Relaxed structures: BaO

In BaO, every Ba atom was replaced by Ca or Sr. Each began in the structure of BaO, and the atoms and the lattice relaxed within its symmetry.

BaO (P63/mmc), relaxed in LDA (GPAW):
{"group": "P6_3/mmc", "cell": {"a": 4.478, "c": 5.485}, "sites": [["Ba", "2d", "1/3", "2/3", 0.75], ["O", "2c", "1/3", "2/3", 0.25]]}

BaO (P63/mmc), relaxed in M06-SX (VASP):
{"group": "P6_3/mmc", "cell": {"a": 4.569, "c": 5.603}, "sites": [["Ba", "2d", "1/3", "2/3", 0.75], ["O", "2c", "1/3", "2/3", 0.25]]}

BaO (P63/mmc), relaxed in vdW-DF2 (SIESTA):
{"group": "P6_3/mmc", "cell": {"a": 4.629, "c": 5.734}, "sites": [["Ba", "2d", "1/3", "2/3", 0.75], ["O", "2c", "1/3", "2/3", 0.25]]}

CaO (P63/mmc), relaxed in r2SCAN (VASP):
{"group": "P6_3/mmc", "cell": {"a": 3.996, "c": 4.782}, "sites": [["Ca", "2d", "1/3", "2/3", 0.75], ["O", "2c", "1/3", "2/3", 0.25]]}

CaO (P63/mmc), relaxed in PBEsol (VASP):
{"group": "P6_3/mmc", "cell": {"a": 3.964, "c": 4.752}, "sites": [["Ca", "2d", "1/3", "2/3", 0.75], ["O", "2c", "1/3", "2/3", 0.25]]}

CaO (P63/mmc), relaxed in LDA (GPAW):
{"group": "P6_3/mmc", "cell": {"a": 3.922, "c": 4.693}, "sites": [["Ca", "2d", "1/3", "2/3", 0.75], ["O", "2c", "1/3", "2/3", 0.25]]}

CaO (P63/mmc), relaxed in M06-SX (VASP):
{"group": "P6_3/mmc", "cell": {"a": 4.017, "c": 4.814}, "sites": [["Ca", "2d", "1/3", "2/3", 0.75], ["O", "2c", "1/3", "2/3", 0.25]]}

CaO (P63/mmc), relaxed in vdW-DF2 (SIESTA):
{"group": "P6_3/mmc", "cell": {"a": 4.054, "c": 4.889}, "sites": [["Ca", "2d", "1/3", "2/3", 0.75], ["O", "2c", "1/3", "2/3", 0.25]]}

SrO (P63/mmc), relaxed in M06-SX (VASP):
{"group": "P6_3/mmc", "cell": {"a": 4.299, "c": 5.176}, "sites": [["O", "2c", "1/3", "2/3", 0.25], ["Sr", "2d", "1/3", "2/3", 0.75]]}

SrO (P63/mmc), relaxed in vdW-DF2 (SIESTA):
{"group": "P6_3/mmc", "cell": {"a": 4.359, "c": 5.275}, "sites": [["O", "2c", "1/3", "2/3", 0.25], ["Sr", "2d", "1/3", "2/3", 0.75]]}

SrO (P63/mmc), held on the lattice of BaO, relaxed in r2SCAN (VASP):
{"group": "P6_3/mmc", "cell": {"a": 4.537, "c": 5.574}, "sites": [["O", "2c", "1/3", "2/3", 0.25], ["Sr", "2d", "1/3", "2/3", 0.75]]}

SrO (P63/mmc), held on the lattice of BaO, relaxed in PBEsol (VASP):
{"group": "P6_3/mmc", "cell": {"a": 4.49, "c": 5.522}, "sites": [["O", "2c", "1/3", "2/3", 0.25], ["Sr", "2d", "1/3", "2/3", 0.75]]}

SrO (P63/mmc), held on the lattice of BaO, relaxed in LDA (GPAW):
{"group": "P6_3/mmc", "cell": {"a": 4.479, "c": 5.485}, "sites": [["O", "2c", "1/3", "2/3", 0.25], ["Sr", "2d", "1/3", "2/3", 0.75]]}

SrO (P63/mmc), held on the lattice of BaO, relaxed in M06-SX (VASP):
{"group": "P6_3/mmc", "cell": {"a": 4.564, "c": 5.598}, "sites": [["O", "2c", "1/3", "2/3", 0.25], ["Sr", "2d", "1/3", "2/3", 0.75]]}

SrO (P63/mmc), held on the lattice of BaO, relaxed in vdW-DF2 (SIESTA):
{"group": "P6_3/mmc", "cell": {"a": 4.629, "c": 5.734}, "sites": [["O", "2c", "1/3", "2/3", 0.25], ["Sr", "2d", "1/3", "2/3", 0.75]]}
